Relaxed structures: Ba2CuGeSi2

One point defect at a time was put into Ba2CuGeSi2: Cu-on-Si antisite; Ge vacancy; Ba vacancy (next to 2 Cu, 2 Ge and 8 Si). The perfect cell has 24 atoms. Its lattice was held, and the atoms relaxed.

Ba2CuGeSi2 (Fmmm), relaxed in r2SCAN:
{"group": "Fmmm", "cell": {"a": 8.425, "b": 10.048, "c": 14.591}, "sites": [["Ba", "8f", 0.25, 0.25, 0.25], ["Ba", "8h", 0, 0.2429, 0], ["Cu", "8i", 0, 0, 0.3383], ["Ge", "8i", 0, 0, 0.1672], ["Si", "16n", 0.2447, 0, 0.418]]}

Ba2CuGeSi2 (Fmmm), relaxed in PBEsol:
{"group": "Fmmm", "cell": {"a": 8.359, "b": 9.847, "c": 14.459}, "sites": [["Ba", "8f", 0.25, 0.25, 0.25], ["Ba", "8h", 0, 0.2434, 0], ["Cu", "8i", 0, 0, 0.3376], ["Ge", "8i", 0, 0, 0.1676], ["Si", "16n", 0.2443, 0, 0.4177]]}

A neutral Cu-on-Si antisite in Ba2CuGeSi2 (Fmmm), 24-atom cell, relaxed in r2SCAN:
24
Lattice="8.4252 0 0 0 5.0238 -7.2957 0 5.0238 7.2957" pbc="T T T"
Si 2.119 5.024 -6.072
Si 6.221 5.024 -6.049
Cu 4.187 5.024 -4.891
Ge 8.396 5.024 -4.828
Cu 0.006 5.024 -2.354
Ge 4.202 5.024 -2.429
Si 2.082 5.024 -1.204
Si 6.356 5.024 -1.211
Ba 0.011 2.449 -0.001
Ba 4.236 2.536 -0.003
Ba 4.236 7.512 -0.003
Ba 0.011 7.599 -0.001
Si 2.082 5.024 1.17
Si 6.388 5.024 1.171
Cu 0.033 5.024 2.345
Ge 4.233 5.024 2.399
Ba 2.107 2.518 3.647
Ba 6.307 2.539 3.647
Ba 2.107 7.529 3.647
Ba 6.307 7.508 3.647
Cu 4.099 5.024 4.849
Ge 8.409 5.024 4.79
Si 2.133 5.024 6.121
Cu 6.41 5.024 6.202

A neutral Cu-on-Si antisite in Ba2CuGeSi2 (Fmmm), 24-atom cell, relaxed in PBEsol:
24
Lattice="8.3587 0 0 0 4.9233 -7.2295 0 4.9233 7.2295" pbc="T T T"
Si 2.105 4.923 -6.017
Si 6.18 4.923 -5.995
Cu 4.156 4.923 -4.846
Ge 8.328 4.923 -4.781
Ge 4.173 4.923 -2.413
Cu 0.005 4.923 -2.342
Si 2.057 4.923 -1.202
Si 6.31 4.923 -1.207
Ba 0.008 2.408 -0.003
Ba 4.201 2.478 -0.004
Ba 0.008 7.438 -0.003
Ba 4.201 7.369 -0.004
Si 2.061 4.923 1.165
Si 6.339 4.923 1.163
Cu 0.029 4.923 2.335
Ge 4.195 4.923 2.384
Ba 2.1 2.469 3.613
Ba 6.256 2.5 3.621
Ba 6.256 7.346 3.621
Ba 2.1 7.377 3.613
Cu 4.098 4.923 4.82
Ge 8.344 4.923 4.761
Si 2.115 4.923 6.057
Cu 6.32 4.923 6.124

A neutral Ge vacancy in Ba2CuGeSi2 (Fmmm), 24-atom cell, relaxed in r2SCAN:
23
Lattice="8.4252 0 0 0 5.0238 -7.2957 0 5.0238 7.2957" pbc="T T T"
Si 2.167 5.024 -6.087
Si 6.258 5.024 -6.087
Ge 0 5.024 -4.869
Cu 4.213 5.024 -4.932
Cu 0 5.024 -2.458
Ge 4.213 5.024 -2.469
Si 2.011 5.024 -1.245
Si 6.414 5.024 -1.245
Ba 0 2.445 -0.018
Ba 0 7.602 -0.018
Ba 4.213 2.686 0.057
Ba 4.213 7.361 0.057
Si 1.999 5.024 1.141
Si 6.426 5.024 1.141
Cu 0 5.024 2.315
Ba 2.126 2.573 3.619
Ba 6.299 2.573 3.619
Ba 2.126 7.475 3.619
Ba 6.299 7.475 3.619
Ge 0 5.024 4.808
Cu 4.213 5.024 5.345
Si 2.09 5.024 6.117
Si 6.336 5.024 6.117

A neutral Ge vacancy in Ba2CuGeSi2 (Fmmm), 24-atom cell, relaxed in PBEsol:
23
Lattice="8.3587 0 0 0 4.9233 -7.2295 0 4.9233 7.2295" pbc="T T T"
Si 2.154 4.923 -6.024
Si 6.204 4.923 -6.024
Cu 4.179 4.923 -4.872
Ge 0 4.923 -4.822
Cu 0 4.923 -2.437
Ge 4.179 4.923 -2.444
Si 1.999 4.923 -1.233
Si 6.36 4.923 -1.233
Ba 0 2.395 -0.022
Ba 0 7.452 -0.022
Ba 4.179 2.612 0.058
Ba 4.179 7.235 0.058
Si 1.993 4.923 1.14
Si 6.365 4.923 1.14
Cu 0 4.923 2.308
Ba 2.115 2.527 3.587
Ba 6.244 2.527 3.587
Ba 2.115 7.32 3.587
Ba 6.244 7.32 3.587
Ge 0 4.923 4.76
Cu 4.179 4.923 5.247
Si 2.077 4.923 6.057
Si 6.281 4.923 6.057

A neutral Ba vacancy (next to 2 Cu, 2 Ge and 8 Si) in Ba2CuGeSi2 (Fmmm), 24-atom cell, relaxed in r2SCAN:
{"group": "Amm2", "cell": {"a": 8.425, "b": 14.591, "c": 10.048}, "sites": [["Ba", "2a", 0, 0, 0.2473], ["Ba", "2a", 0, 0, 0.7564], ["Ba", "2b", 0.5, 0, 0.2528], ["Ba", "8f", 0.2565, 0.2424, 0.7497], ["Cu", "4d", 0, 0.1618, 0.4997], ["Cu", "4e", 0.5, 0.1628, 0.0038], ["Ge", "4d", 0, 0.1675, 0.0016], ["Ge", "4e", 0.5, 0.1663, 0.4925], ["Si", "8f", 0.2471, 0.081, 0.4953], ["Si", "8f", 0.2552, 0.0808, 0.0062]]}

A neutral Ba vacancy (next to 2 Cu, 2 Ge and 8 Si) in Ba2CuGeSi2 (Fmmm), 24-atom cell, relaxed in PBEsol:
{"group": "Amm2", "cell": {"a": 8.359, "b": 14.459, "c": 9.847}, "sites": [["Ba", "2a", 0, 0, 0.2479], ["Ba", "2a", 0, 0, 0.7557], ["Ba", "2b", 0.5, 0, 0.2522], ["Ba", "8f", 0.2562, 0.2427, 0.7497], ["Cu", "4d", 0, 0.1627, 0.5001], ["Cu", "4e", 0.5, 0.1636, 0.0044], ["Ge", "4d", 0, 0.1678, 0.0023], ["Ge", "4e", 0.5, 0.1666, 0.4919], ["Si", "8f", 0.2461, 0.0816, 0.4941], ["Si", "8f", 0.2557, 0.0813, 0.007]]}
